Relaxed structures: Zr2NbC2N

In Zr2NbC2N, every Nb atom was replaced by V, Mo or Hf. Each began in the structure of Zr2NbC2N, and the atoms and the lattice relaxed within its symmetry.

Zr2NbC2N (P-3m1), relaxed in MS2 (VASP):
{"group": "P-3m1", "cell": {"a": 3.255, "c": 7.896}, "sites": [["C", "2d", "1/3", "2/3", 0.8363], ["N", "1b", 0, 0, 0.5], ["Nb", "1a", 0, 0, 0], ["Zr", "2d", "1/3", "2/3", 0.3239]]}

Zr2NbC2N (P-3m1), relaxed in OFR2 (VASP):
{"group": "P-3m1", "cell": {"a": 3.246, "c": 7.887}, "sites": [["C", "2d", "1/3", "2/3", 0.8382], ["N", "1b", 0, 0, 0.5], ["Nb", "1a", 0, 0, 0], ["Zr", "2d", "1/3", "2/3", 0.3247]]}

Zr2VC2N (P-3m1), relaxed in PBEsol (our DFT code):
{"group": "P-3m1", "cell": {"a": 3.172, "c": 7.618}, "sites": [["C", "2d", "1/3", "2/3", 0.8532], ["N", "1b", 0, 0, 0.5], ["V", "1a", 0, 0, 0], ["Zr", "2d", "1/3", "2/3", 0.3169]]}

Zr2VC2N (P-3m1), relaxed in MS2 (VASP):
{"group": "P-3m1", "cell": {"a": 3.192, "c": 7.65}, "sites": [["C", "2d", "1/3", "2/3", 0.8521], ["N", "1b", 0, 0, 0.5], ["V", "1a", 0, 0, 0], ["Zr", "2d", "1/3", "2/3", 0.3162]]}

Zr2VC2N (P-3m1), relaxed in OFR2 (VASP):
{"group": "P-3m1", "cell": {"a": 3.189, "c": 7.654}, "sites": [["C", "2d", "1/3", "2/3", 0.8521], ["N", "1b", 0, 0, 0.5], ["V", "1a", 0, 0, 0], ["Zr", "2d", "1/3", "2/3", 0.3168]]}

Zr2MoC2N (P-3m1), relaxed in PBEsol (our DFT code):
{"group": "P-3m1", "cell": {"a": 3.207, "c": 7.733}, "sites": [["C", "2d", "1/3", "2/3", 0.8448], ["Mo", "1a", 0, 0, 0], ["N", "1b", 0, 0, 0.5], ["Zr", "2d", "1/3", "2/3", 0.3211]]}

Zr2MoC2N (P-3m1), relaxed in MS2 (VASP):
{"group": "P-3m1", "cell": {"a": 3.232, "c": 7.743}, "sites": [["C", "2d", "1/3", "2/3", 0.8422], ["Mo", "1a", 0, 0, 0], ["N", "1b", 0, 0, 0.5], ["Zr", "2d", "1/3", "2/3", 0.3184]]}

Zr2MoC2N (P-3m1), relaxed in OFR2 (VASP):
{"group": "P-3m1", "cell": {"a": 3.23, "c": 7.749}, "sites": [["C", "2d", "1/3", "2/3", 0.8429], ["Mo", "1a", 0, 0, 0], ["N", "1b", 0, 0, 0.5], ["Zr", "2d", "1/3", "2/3", 0.3195]]}

Zr2HfC2N (P-3m1), relaxed in PBEsol (our DFT code):
{"group": "P-3m1", "cell": {"a": 3.264, "c": 7.982}, "sites": [["C", "2d", "1/3", "2/3", 0.8318], ["Hf", "1a", 0, 0, 0], ["N", "1b", 0, 0, 0.5], ["Zr", "2d", "1/3", "2/3", 0.3296]]}

Zr2HfC2N (P-3m1), relaxed in MS2 (VASP):
{"group": "P-3m1", "cell": {"a": 3.276, "c": 8.014}, "sites": [["C", "2d", "1/3", "2/3", 0.8322], ["Hf", "1a", 0, 0, 0], ["N", "1b", 0, 0, 0.5], ["Zr", "2d", "1/3", "2/3", 0.3285]]}

Zr2HfC2N (P-3m1), relaxed in OFR2 (VASP):
{"group": "P-3m1", "cell": {"a": 3.276, "c": 8.013}, "sites": [["C", "2d", "1/3", "2/3", 0.832], ["Hf", "1a", 0, 0, 0], ["N", "1b", 0, 0, 0.5], ["Zr", "2d", "1/3", "2/3", 0.3293]]}

Zr2HfC2N (P-3m1), held on the lattice of Zr2NbC2N, relaxed in r2SCAN (our DFT code):
{"group": "P-3m1", "cell": {"a": 3.257, "c": 7.913}, "sites": [["C", "2d", "1/3", "2/3", 0.8316], ["Hf", "1a", 0, 0, 0], ["N", "1b", 0, 0, 0.5], ["Zr", "2d", "1/3", "2/3", 0.3293]]}

Zr2HfC2N (P-3m1), held on the lattice of Zr2NbC2N, relaxed in PBEsol (our DFT code):
{"group": "P-3m1", "cell": {"a": 3.23, "c": 7.857}, "sites": [["C", "2d", "1/3", "2/3", 0.8319], ["Hf", "1a", 0, 0, 0], ["N", "1b", 0, 0, 0.5], ["Zr", "2d", "1/3", "2/3", 0.3302]]}

Zr2HfC2N (P-3m1), held on the lattice of Zr2NbC2N, relaxed in MS2 (VASP):
{"group": "P-3m1", "cell": {"a": 3.255, "c": 7.895}, "sites": [["C", "2d", "1/3", "2/3", 0.8322], ["Hf", "1a", 0, 0, 0], ["N", "1b", 0, 0, 0.5], ["Zr", "2d", "1/3", "2/3", 0.3291]]}

Zr2HfC2N (P-3m1), held on the lattice of Zr2NbC2N, relaxed in OFR2 (VASP):
{"group": "P-3m1", "cell": {"a": 3.246, "c": 7.886}, "sites": [["C", "2d", "1/3", "2/3", 0.832], ["Hf", "1a", 0, 0, 0], ["N", "1b", 0, 0, 0.5], ["Zr", "2d", "1/3", "2/3", 0.3299]]}
